Crystal record: Ca2Mn2N (P4/mmm)

This crystal was modelled from Mg2Mn2N (P4/mmm; itself made from Mn4N by substitution) by replacing Mg by Ca.

How was it computed?
PBE: plane-wave DFT (VASP), gave the structure
PET-OMat-S: machine-learned potential, relaxed for itself

Computing times, on virtual CPUs of a shared server
Method | k-points | One run
PBE (VASP) | 7×7×4 | 4.5 min on 2 CPUs
PET-OMat-S | n/a | under 1 s on 1 CPU
One run is the wall time to compute the 10-atom cell from scratch, at fixed geometry with those k-points, plus any analysis of its bands, orbitals and charges, which differs between methods.

The density of states is a broadened average over interpolated bands, and can be 20% or more from the value at the Fermi level itself. The formation energy's elemental references include antiferromagnetic fcc Mn. Bulk Ca2Mn2N was computed with one antiparallel order, which can lower its symmetry. At its relaxed geometry under PBE, the parallel order ends about 115 meV per magnetic atom higher, and no other order was tried.

What does the calculation predict?
Property | Method and value
Formation energy (eV/atom) | PBE gives −0.126, PET-OMat-S gives −0.106
Volume per atom (Å³) | PBE gives 19.19, PET-OMat-S gives 19.29
Bulk modulus (GPa) | PET-OMat-S gives 43
Density of states within 0.4 eV of E_F (states/eV per atom) | PBE gives 0.79

It has no band gap in PBE, and the states at the Fermi level are mainly Mn d.

What is known of its stability?
At 0 K, PET-OMat-S finds it unstable, with imaginary vibration in a supercell of 80 atoms (down to 37i cm⁻¹).

Where are the atoms?
The crystal is tetragonal (P4/mmm). Its 10-atom cell in POSCAR format:
Ca2Mn2N
1.0
5.0617 0 0
0 5.0617 0
0 0 7.4907
N Ca Mn
2 4 4
Direct
0.5 0.5 0.25
0.5 0.5 0.75
0.5 0 0.25
0 0.5 0.25
0.5 0 0.75
0 0.5 0.75
0 0 0
0.5 0.5 0
0 0 0.5
0.5 0.5 0.5